Relaxed structures: CaZnF4

Films of CaZnF4 with (001) faces were cut to different thicknesses. Each has the bulk's composition, and bare surfaces. The in-plane lattice was held at the bulk's, and all atoms relaxed.

CaZnF4 (I41/a), relaxed in r2SCAN (VASP):
{"group": "I4_1/a", "origin": 2, "cell": {"a": 5.267, "c": 10.988}, "sites": [["Ca", "4b", 0, 0.25, 0.625], ["F", "16f", 0.1806, 0.0086, 0.785], ["Zn", "4a", 0, 0.25, 0.125]]}

CaZnF4 (I41/a), relaxed in PBEsol (GPAW):
{"group": "I4_1/a", "origin": 2, "cell": {"a": 5.252, "c": 10.989}, "sites": [["Ca", "4b", 0, 0.25, 0.625], ["F", "16f", 0.18, 0.0104, 0.7855], ["Zn", "4a", 0, 0.25, 0.125]]}

CaZnF4 (I41/a), relaxed in LDA (SIESTA):
{"group": "I4_1/a", "origin": 2, "cell": {"a": 5.148, "c": 10.64}, "sites": [["Ca", "4b", 0, 0.25, 0.625], ["F", "16f", 0.1959, 0.4999, 0.2221], ["Zn", "4a", 0, 0.25, 0.125]]}

The (001) surface of CaZnF4 (I41/a), 5.5 Å film, relaxed in r2SCAN (VASP):
12
Lattice="5.2681 0 0 0 5.2681 0 0 0 17.7035" pbc="T T F"
F 1.279 1.098 6.555
F 3.989 4.17 6.555
Zn 2.634 0 7.292
Ca 0 2.634 7.582
F 3.541 1.398 8.304
F 1.727 3.87 8.304
F 0.907 1.398 9.4
F 4.361 3.87 9.4
Ca 2.634 2.634 10.122
Zn 0 0 10.412
F 3.913 1.098 11.148
F 1.355 4.17 11.148

The (001) surface of CaZnF4 (I41/a), 5.5 Å film, relaxed in PBEsol (GPAW):
12
Lattice="5.2531 0 0 0 5.2531 0 0 0 17.7035" pbc="T T F"
F 1.276 1.109 6.558
F 3.978 4.144 6.558
Zn 2.627 0 7.277
Ca 0 2.627 7.596
F 3.534 1.398 8.293
F 1.72 3.855 8.293
F 0.907 1.398 9.41
F 4.346 3.855 9.41
Ca 2.627 2.627 10.108
Zn 0 0 10.427
F 3.902 1.109 11.146
F 1.351 4.144 11.146

The (001) surface of CaZnF4 (I41/a), 5.5 Å film, relaxed in LDA (SIESTA):
12
Lattice="5.1479 0 0 0 5.1479 0 0 0 17.7035" pbc="T T F"
F 1.282 1.078 6.59
F 3.866 4.07 6.59
Zn 2.574 0 7.436
Ca 0 2.574 7.555
F 3.542 1.345 8.412
F 1.606 3.803 8.412
F 0.968 1.345 9.292
F 4.18 3.803 9.292
Ca 2.574 2.574 10.149
Zn 0 0 10.268
F 3.856 1.078 11.113
F 1.292 4.07 11.113

The (001) surface of CaZnF4 (I41/a), 8.2 Å film, relaxed in r2SCAN (VASP):
18
Lattice="5.2681 0 0 0 5.2681 0 0 0 20.4451" pbc="T T F"
F 1.321 1.107 6.535
F 3.947 4.161 6.535
Zn 2.634 0 7.343
Ca 0 2.634 7.527
F 3.587 1.363 8.361
F 1.681 3.905 8.361
F 0.92 1.418 9.306
F 4.348 3.85 9.306
Zn 0 0 10.223
Ca 2.634 2.634 10.223
F 3.85 0.92 11.139
F 1.418 4.348 11.139
F 1.363 1.681 12.085
F 3.905 3.587 12.085
Ca 2.634 0 12.918
Zn 0 2.634 13.103
F 4.161 1.321 13.91
F 1.107 3.947 13.91

The (001) surface of CaZnF4 (I41/a), 8.2 Å film, relaxed in PBEsol (GPAW):
18
Lattice="5.2531 0 0 0 5.2531 0 0 0 20.4451" pbc="T T F"
F 1.31 1.116 6.531
F 3.943 4.137 6.531
Zn 2.627 0 7.312
Ca 0 2.627 7.541
F 3.577 1.359 8.344
F 1.676 3.894 8.344
F 0.916 1.428 9.318
F 4.337 3.825 9.318
Zn 0 0 10.223
Ca 2.627 2.627 10.223
F 3.825 0.916 11.127
F 1.428 4.337 11.127
F 1.359 1.676 12.101
F 3.894 3.577 12.101
Ca 2.627 0 12.904
Zn 0 2.627 13.133
F 4.137 1.31 13.914
F 1.116 3.943 13.914

The (001) surface of CaZnF4 (I41/a), 8.2 Å film, relaxed in LDA (SIESTA):
18
Lattice="5.1479 0 0 0 5.1479 0 0 0 20.4451" pbc="T T F"
F 1.332 1.1 6.614
F 3.816 4.048 6.614
Zn 2.574 0 7.515
Ca 0 2.574 7.559
F 3.583 1.319 8.5
F 1.565 3.829 8.5
F 0.979 1.33 9.253
F 4.169 3.818 9.253
Zn 0 0 10.223
Ca 2.574 2.574 10.223
F 3.818 0.979 11.192
F 1.33 4.169 11.192
F 1.319 1.565 11.945
F 3.829 3.583 11.945
Ca 2.574 0 12.886
Zn 0 2.574 12.93
F 4.048 1.332 13.831
F 1.1 3.816 13.831

The (001) surface of CaZnF4 (I41/a), 11.0 Å film, relaxed in r2SCAN (VASP):
24
Lattice="5.2681 0 0 0 5.2681 0 0 0 23.1867" pbc="T T F"
F 1.326 1.111 6.524
F 3.942 4.158 6.524
Zn 2.634 0 7.334
Ca 0 2.634 7.518
F 3.585 1.364 8.357
F 1.683 3.904 8.357
F 0.918 1.401 9.284
F 4.35 3.867 9.284
Zn 0 0 10.236
Ca 2.634 2.634 10.197
F 3.881 0.947 11.182
F 1.387 4.321 11.182
F 1.387 1.687 12.005
F 3.881 3.581 12.005
Ca 2.634 0 12.99
Zn 0 2.634 12.951
F 4.35 1.233 13.902
F 0.918 4.035 13.902
F 1.683 1.27 14.83
F 3.585 3.998 14.83
Ca 0 0 15.669
Zn 2.634 2.634 15.852
F 3.942 1.523 16.663
F 1.326 3.745 16.663

The (001) surface of CaZnF4 (I41/a), 11.0 Å film, relaxed in PBEsol (GPAW):
24
Lattice="5.2531 0 0 0 5.2531 0 0 0 23.1867" pbc="T T F"
F 1.317 1.119 6.526
F 3.936 4.134 6.526
Zn 2.627 0 7.315
Ca 0 2.627 7.534
F 3.576 1.361 8.349
F 1.677 3.892 8.349
F 0.915 1.407 9.294
F 4.338 3.846 9.294
Zn 0 0 10.238
Ca 2.627 2.627 10.194
F 3.862 0.947 11.173
F 1.391 4.306 11.173
F 1.391 1.68 12.014
F 3.862 3.573 12.014
Zn 0 2.627 12.948
Ca 2.627 0 12.992
F 4.338 1.219 13.892
F 0.915 4.034 13.892
F 1.677 1.266 14.838
F 3.576 3.987 14.838
Ca 0 0 15.653
Zn 2.627 2.627 15.872
F 3.936 1.507 16.661
F 1.317 3.746 16.661

The (001) surface of CaZnF4 (I41/a), 11.0 Å film, relaxed in LDA (SIESTA):
24
Lattice="5.1479 0 0 0 5.1479 0 0 0 23.1867" pbc="T T F"
F 1.341 1.106 6.652
F 3.806 4.042 6.652
Zn 2.574 0 7.56
Ca 0 2.574 7.598
F 3.582 1.324 8.544
F 1.566 3.823 8.544
F 0.977 1.305 9.279
F 4.171 3.843 9.279
Ca 2.574 2.574 10.239
Zn 0 0 10.292
F 3.839 1.01 11.275
F 1.309 4.138 11.275
F 1.309 1.564 11.912
F 3.839 3.584 11.912
Ca 2.574 0 12.948
Zn 0 2.574 12.894
F 4.171 1.269 13.908
F 0.977 3.879 13.908
F 1.566 1.25 14.642
F 3.582 3.898 14.642
Ca 0 0 15.589
Zn 2.574 2.574 15.627
F 3.806 1.468 16.535
F 1.341 3.68 16.535
